Relaxed structures from a DFT study of B on As's site in As2Se3 (P21/c)

They can include metastable forms and reference structures, such as a clean host or a free molecule. Learned potentials proposed many of the starting structures, and made any amorphous part.

A periodic cell (As23BSe36, charge -2), relaxed in HSE06:
60
Lattice="0 9.9959 0 0.1042 0 12.0943 12.9675 0 0.0064" pbc="T T T"
As 12.231 6.715 0.114
As 3.79 6.719 0.195
As 8.236 6.763 0.178
Se 0.021 8.721 1.217
Se 4.446 8.762 1.208
Se 8.609 8.807 1.32
Se 6.27 1.988 1.464
Se 10.699 1.955 1.471
Se 1.937 2.052 1.487
Se 2.247 5.947 1.895
Se 6.584 5.889 1.853
Se 10.794 5.918 1.94
As 1.599 8.04 2.894
As 5.983 7.957 2.891
As 10.228 8.015 2.918
As 4.881 3.013 3.176
As 0.572 3.101 3.19
As 9.309 3.064 3.151
Se 4.24 0.932 4.188
Se 8.699 0.975 4.192
Se 12.934 1.034 4.241
Se 0.202 7.037 4.627
Se 4.549 6.987 4.609
Se 8.84 7.016 4.638
Se 6.478 3.773 4.811
Se 2.186 3.86 4.813
Se 10.806 3.978 4.816
As 7.099 1.729 5.853
As 2.746 1.817 5.9
As 11.443 1.944 5.948
As 5.958 8.153 6.21
As 10.189 8.3 6.188
As 1.361 8.112 6.447
Se 2.411 6.09 7.234
Se 6.577 6.107 7.249
Se 11.131 6.438 7.307
Se 8.494 2.815 7.518
Se 4.225 2.951 7.475
Se 12.92 3.023 7.591
Se 4.476 9.006 7.929
Se 8.66 8.983 7.927
Se 12.212 0.1 7.975
As 12.765 7.807 8.457
As 8.204 6.842 8.878
As 3.895 6.897 8.916
As 7.082 1.834 9.242
B 12.196 1.883 9.217
As 2.817 1.961 9.203
Se 10.909 3.356 9.852
Se 6.552 3.957 10.232
Se 2.284 4.05 10.26
Se 6.854 7.809 10.64
Se 0.284 1.156 10.74
Se 2.485 7.846 10.65
Se 10.861 7.78 10.765
Se 4.342 1.149 10.891
Se 8.519 0.958 10.95
As 9.508 2.97 11.764
As 0.7 3.188 11.899
As 5.014 3.179 11.932

A periodic cell (As23BSe36, charge -1, net moment 1 μB), relaxed in HSE06:
60
Lattice="0 9.9959 0 0.1042 0 12.0943 12.9675 0 0.0064" pbc="T T T"
As 3.783 6.723 0.157
As 8.05 6.673 0.207
As 12.248 6.794 0.173
Se 0.012 8.807 1.191
Se 4.438 8.761 1.199
Se 8.586 8.733 1.285
Se 6.321 2.01 1.443
Se 10.732 1.908 1.454
Se 2.006 2.088 1.462
Se 2.194 5.942 1.812
Se 6.498 5.864 1.897
Se 10.823 5.93 1.92
As 1.609 8.044 2.818
As 5.942 7.966 2.906
As 10.212 8.021 2.917
As 9.349 3.001 3.148
As 4.935 3.028 3.159
As 0.632 3.099 3.179
Se 4.301 0.95 4.171
Se 8.698 0.924 4.164
Se 0.056 0.998 4.181
Se 0.228 7.064 4.537
Se 4.514 6.991 4.596
Se 8.899 6.986 4.663
Se 6.548 3.767 4.79
Se 2.214 3.868 4.827
Se 10.85 3.866 4.849
As 7.132 1.726 5.848
As 2.817 1.831 5.895
As 11.5 1.815 5.912
As 1.57 8.224 6.149
As 5.932 8.151 6.197
As 10.181 8.331 6.246
Se 6.535 6.103 7.246
Se 2.056 6.242 7.331
Se 4.283 3.004 7.45
Se 11.116 6.466 7.383
Se 8.554 2.795 7.5
Se 12.987 2.859 7.555
Se 4.413 9.004 7.879
Se 8.595 8.997 7.942
Se 12.337 9.902 8.085
As 3.77 6.916 8.875
As 8.115 6.854 8.894
As 12.365 7.702 9.068
B 12.268 1.774 9.204
As 7.102 1.866 9.217
As 2.892 1.988 9.177
Se 10.971 3.251 9.812
Se 6.599 3.996 10.206
Se 2.339 4.074 10.232
Se 0.408 1.147 10.734
Se 6.751 7.811 10.658
Se 2.52 7.949 10.668
Se 4.408 1.175 10.871
Se 10.815 8.046 10.868
Se 8.494 0.964 10.95
As 9.567 2.94 11.74
As 0.749 3.199 11.87
As 5.065 3.207 11.911

A periodic cell (As23BSe36), relaxed in DD-RSH-CAM:
60
Lattice="0 9.9959 0 0.1042 0 12.0943 12.9675 0 0.0064" pbc="T T T"
As 3.767 6.749 0.143
As 8.122 6.742 0.146
As 12.425 6.776 0.136
Se 0.092 8.837 1.132
Se 4.44 8.784 1.175
Se 8.749 8.793 1.173
Se 1.774 1.983 1.522
Se 6.278 1.996 1.485
Se 10.609 2.052 1.467
Se 6.595 5.929 1.846
Se 2.225 5.97 1.843
Se 10.923 5.953 1.853
As 5.998 8.025 2.845
As 1.643 8.08 2.819
As 10.319 8.051 2.839
As 4.853 2.993 3.183
As 9.176 3.056 3.176
As 0.451 3.021 3.283
Se 4.26 0.915 4.224
Se 8.598 0.953 4.178
Se 12.8 0.957 4.349
Se 4.616 7.028 4.569
Se 8.948 7.043 4.565
Se 0.283 7.062 4.552
Se 6.399 3.79 4.842
Se 2.108 3.782 4.854
Se 10.668 3.823 4.906
As 2.752 1.763 5.93
As 7.056 1.757 5.881
As 11.205 1.773 6.003
As 1.662 8.229 6.193
As 6.01 8.197 6.19
As 10.338 8.212 6.188
Se 2.319 6.179 7.213
Se 6.664 6.154 7.22
Se 11.005 6.175 7.222
Se 8.445 2.916 7.501
Se 12.741 2.849 7.622
Se 4.135 2.948 7.554
Se 0.151 9.046 7.897
Se 4.499 9.023 7.891
Se 8.813 9.013 7.889
As 3.88 6.928 8.879
As 8.225 6.914 8.885
As 12.546 6.944 8.903
As 7.12 1.887 9.255
As 2.757 1.953 9.289
B 11.982 2.654 9.439
Se 10.781 4.053 10.052
Se 6.515 3.989 10.238
Se 2.191 4.033 10.356
Se 2.512 7.943 10.606
Se 6.843 7.908 10.611
Se 11.147 7.949 10.611
Se 12.755 1.371 10.702
Se 8.74 1.147 10.864
Se 4.328 1.16 10.927
As 9.374 3.186 11.883
As 0.579 3.234 12.008
As 5.01 3.189 11.957

A periodic cell (As23BSe36, charge -2), relaxed in DD-RSH-CAM:
60
Lattice="0 9.9959 0 0.1042 0 12.0943 12.9675 0 0.0064" pbc="T T T"
As 12.232 6.72 0.115
As 3.791 6.721 0.196
As 8.235 6.764 0.179
Se 0.021 8.724 1.218
Se 4.446 8.763 1.209
Se 8.609 8.807 1.32
Se 1.935 2.05 1.486
Se 6.268 1.986 1.463
Se 10.698 1.953 1.471
Se 2.248 5.95 1.893
Se 6.583 5.891 1.854
Se 10.794 5.921 1.938
As 1.599 8.04 2.893
As 5.982 7.958 2.892
As 10.226 8.016 2.919
As 4.882 3.014 3.176
As 0.573 3.102 3.19
As 9.311 3.064 3.151
Se 4.24 0.935 4.187
Se 8.698 0.976 4.192
Se 12.936 1.035 4.24
Se 0.202 7.037 4.626
Se 4.55 6.986 4.61
Se 8.842 7.015 4.638
Se 6.478 3.775 4.809
Se 2.186 3.861 4.812
Se 10.808 3.976 4.817
As 7.1 1.732 5.853
As 2.746 1.819 5.899
As 11.444 1.941 5.948
As 5.957 8.151 6.212
As 10.19 8.297 6.19
As 1.362 8.11 6.446
Se 2.41 6.089 7.235
Se 6.576 6.106 7.251
Se 11.132 6.436 7.308
Se 8.493 2.817 7.518
Se 4.224 2.953 7.476
Se 12.918 3.021 7.59
Se 4.476 9.004 7.929
Se 8.66 8.98 7.927
Se 12.214 0.099 7.974
As 12.763 7.807 8.459
As 8.201 6.841 8.88
As 3.893 6.897 8.915
As 7.083 1.834 9.242
B 12.196 1.883 9.218
As 2.819 1.96 9.202
Se 10.908 3.356 9.853
Se 6.55 3.955 10.231
Se 2.286 4.048 10.26
Se 6.855 7.811 10.641
Se 0.285 1.156 10.739
Se 2.485 7.846 10.651
Se 10.863 7.782 10.762
Se 4.343 1.147 10.889
Se 8.517 0.957 10.95
As 9.507 2.967 11.764
As 0.7 3.188 11.899
As 5.013 3.176 11.931

A periodic cell (As23BSe36, charge -1, net moment 1 μB), relaxed in DD-RSH-CAM:
60
Lattice="0 9.9959 0 0.1042 0 12.0943 12.9675 0 0.0064" pbc="T T T"
As 3.782 6.726 0.158
As 8.05 6.675 0.207
As 12.249 6.797 0.174
Se 0.012 8.81 1.193
Se 4.437 8.762 1.201
Se 8.585 8.734 1.286
Se 6.32 2.007 1.442
Se 10.731 1.906 1.454
Se 2.003 2.086 1.462
Se 2.193 5.945 1.812
Se 6.498 5.866 1.896
Se 10.823 5.933 1.919
As 1.607 8.045 2.82
As 5.94 7.967 2.907
As 10.211 8.022 2.918
As 9.35 3.001 3.148
As 4.936 3.028 3.158
As 0.633 3.099 3.178
Se 8.698 0.926 4.163
Se 0.057 0.999 4.18
Se 4.301 0.952 4.171
Se 0.227 7.064 4.537
Se 4.515 6.989 4.596
Se 8.9 6.985 4.664
Se 6.548 3.769 4.789
Se 2.214 3.869 4.826
Se 10.851 3.866 4.85
As 7.132 1.728 5.847
As 2.817 1.833 5.894
As 11.5 1.814 5.912
As 5.932 8.149 6.198
As 1.568 8.221 6.151
As 10.182 8.328 6.247
Se 6.534 6.101 7.248
Se 2.056 6.239 7.332
Se 4.282 3.006 7.45
Se 11.117 6.464 7.382
Se 8.554 2.796 7.5
Se 12.985 2.858 7.554
Se 4.411 9.002 7.878
Se 8.595 8.994 7.941
Se 12.341 9.899 8.083
As 3.767 6.915 8.876
As 8.113 6.853 8.895
As 12.366 7.7 9.066
B 12.269 1.774 9.204
As 7.103 1.866 9.217
As 2.893 1.987 9.177
Se 10.971 3.251 9.814
Se 6.598 3.994 10.206
Se 2.34 4.072 10.232
Se 0.41 1.146 10.733
Se 6.752 7.812 10.659
Se 2.521 7.951 10.669
Se 8.493 0.963 10.95
Se 4.409 1.174 10.87
Se 10.818 8.048 10.866
As 9.567 2.937 11.74
As 0.749 3.198 11.869
As 5.064 3.205 11.91
